Computed properties of Hg4Zn6Te5SSe4 (Pm)

This crystal was built from Cd2Zn3S3Se2 (R3m; itself made from ZnS by substitution) by replacing Cd by Hg, then replacing 83.3% of the S by Te in an ordered pattern.

How was it computed?
VASP relaxed the cell in PBE, with PBE PAW potentials (S, Zn, Se, Te, Hg), a 450 eV cutoff, Gaussian smearing of 0.02 eV. A copy was also relaxed with the machine-learned potential PET-OMat-S.

Computing times, on virtual CPUs of a shared server
Method | k-points | One run
PBE (VASP) | 5×3×1 | 5.4 min on 2 CPUs
r2SCAN (VASP) | 5×3×1 | 24 min on 6 CPUs
PET-OMat-S | n/a | under 1 s on 1 CPU
One run is the wall time to compute the 20-atom cell from scratch, at fixed geometry with those k-points, plus any analysis of its bands, orbitals and charges, which differs between methods.

The formation energy's elemental references include the S8 molecule.

Where are the atoms?
The crystal is monoclinic (Pm). Its primitive cell in POSCAR format:
Hg4Zn6Te5SSe4
1.0
-2.1652 3.7502 0
-6.4782 -3.7402 -0.0043
2.1683 1.2519 17.8606
Te S Zn Se Hg
5 1 6 4 4
Direct
0.5 0.0179 0.5401
0 0.5046 0.5393
0 0.7819 0.3484
0 0.0589 0.1576
0.5 0.5472 0.1541
0.5 0.283 0.3482
0 0.2629 0.7994
0.5 0.7701 0.8015
0.5 0.9882 0.3897
0 0.4408 0.389
0 0.7352 0.2005
0.5 0.2379 0.2143
0 0.3126 0.938
0.5 0.8155 0.9407
0 0.9178 0.7588
0.5 0.4217 0.7631
0 0.8658 0.6084
0.5 0.3716 0.6156
0 0.0028 0.9981
0.5 0.4969 0.9954

What does the calculation predict?
Formation energy (eV/atom): PBE gives −0.373, PET-OMat-S gives −0.381
Volume per atom (Å³): PBE gives 28.93, PET-OMat-S gives 28.94

It has no band gap in PBE.

What is known of its stability?
At 0 K, PET-OMat-S finds a vibration that is very soft or unstable. Its PBE energy of mixing from Hg2Zn3S3Se2 and Hg2Zn3Te3Se2 in the R3m structure is +6 meV/atom.